Hf2Zr3Al (Amm2)

Hf2Zr3Al was derived from Ti5Al (P-62m) by replacing Ti by Hf, then replacing 60% of the Hf by Zr in an ordered pattern.

Structure relaxed by r2SCAN in the program VASP. Also run on that structure: the hybrid HSE06 (VASP). Relaxed separately: PBEsol (VASP) and the machine-learned potential PET-OMAD-S.

Computing times, on virtual CPUs of a shared Intel Xeon server
Method | k-points | One run
r2SCAN (VASP) | 9×9×8 | not given
r2SCAN (GPAW) | 9×9×8 | 4.8 min on 8 CPUs
PBEsol (VASP) | 9×9×8 | not given
LAK (VASP) | 9×9×8 | not given
rMS-RPBEl (VASP) | 9×9×8 | not given
HSE06 (VASP) | 8×8×6 | not given
PET-OMAD-S | n/a | under 1 s on 1 CPU
One run is the wall time to compute the 6-atom cell from scratch, at fixed geometry with those k-points, plus any analysis of its bands, orbitals and charges, which differs between methods. HSE06 (VASP) takes its exact exchange from every second k-point along each axis.

HSE06 tends to make a metal's bands too wide and its moments too large, so a GGA is often nearer to measurement. The density of states is a broadened average over interpolated bands, and can be 20% or more from the value at the Fermi level itself.

The crystal is orthorhombic (Amm2). Its primitive cell in fractional coordinates:
a, b, c = 5.493, 5.457, 5.019 Å; α, β, γ = 90°, 90°, 120.22°
Al 0.0031 0 0
Zr 0.6644 0.3382 0
Zr 0.3262 0.6618 0
Zr 0.6847 0 0.5
Hf 0.0013 0.681 0.5
Hf 0.3203 0.319 0.5

Formation energy (eV/atom): r2SCAN gives −0.138, PBEsol gives −0.134, PET-OMAD-S gives −0.147
Volume per atom (Å³): r2SCAN gives 21.67, PBEsol gives 20.97, PET-OMAD-S gives 21.01
Bulk modulus (GPa): PET-OMAD-S gives 98
Density of states within 0.4 eV of E_F (states/eV per atom): r2SCAN gives 0.81, HSE06 gives 0.56, PBEsol gives 0.91

It has no band gap in r2SCAN, and the states at the Fermi level are mainly Zr d and Hf d. It has none in HSE06 either.

At 0 K, PET-OMAD-S finds no imaginary vibration in a supercell of 48 atoms.